Relaxed structures: YB2C2

In YB2C2, one Y atom in 8 was replaced by Sc, Ti or Sr. All runs used one cell of 40 atoms, in which the atoms and the lattice relaxed.

YB2C2 (P4/mbm), relaxed in PBE (VASP):
{"group": "P4/mbm", "cell": {"a": 5.351, "c": 3.575}, "sites": [["B", "4h", 0.1367, 0.3633, 0.5], ["C", "4h", 0.1618, 0.6618, 0.5], ["Y", "2a", 0, 0, 0]]}

Sc substituting for Y in YB2C2 (P4/mbm), 1 in 8, relaxed in PBE (VASP):
{"group": "I4/m", "cell": {"a": 7.557, "c": 14.168}, "sites": [["B", "16i", 0.113, 0.7511, 0.1226], ["B", "16i", 0.1137, 0.75, 0.3756], ["C", "16i", 0.0879, 0.2491, 0.1231], ["C", "16i", 0.0882, 0.2503, 0.3756], ["Sc", "2a", 0, 0, 0], ["Y", "2b", 0, 0, 0.5], ["Y", "4c", 0, 0.5, 0], ["Y", "4d", 0, 0.5, 0.25], ["Y", "4e", 0, 0, 0.248]]}

Ti substituting for Y in YB2C2 (P4/mbm), 1 in 8, relaxed in PBE (VASP):
{"group": "I4/m", "cell": {"a": 7.552, "c": 14.051}, "sites": [["B", "16i", 0.1131, 0.7517, 0.1209], ["B", "16i", 0.1138, 0.7502, 0.3761], ["C", "16i", 0.0878, 0.2487, 0.1223], ["C", "16i", 0.0883, 0.2505, 0.3761], ["Ti", "2a", 0, 0, 0], ["Y", "2b", 0, 0, 0.5], ["Y", "4c", 0, 0.5, 0], ["Y", "4d", 0, 0.5, 0.25], ["Y", "4e", 0, 0, 0.2441]]}

Sr substituting for Y in YB2C2 (P4/mbm), 1 in 8, relaxed in PBE (VASP):
{"group": "I4/m", "cell": {"a": 7.576, "c": 14.537}, "sites": [["B", "16i", 0.1122, 0.7492, 0.3738], ["B", "16i", 0.1136, 0.7497, 0.1289], ["C", "16i", 0.0879, 0.2522, 0.1293], ["C", "16i", 0.0889, 0.2495, 0.3741], ["Sr", "2a", 0, 0, 0], ["Y", "2b", 0, 0, 0.5], ["Y", "4c", 0, 0.5, 0], ["Y", "4d", 0, 0.5, 0.25], ["Y", "4e", 0, 0, 0.2518]]}
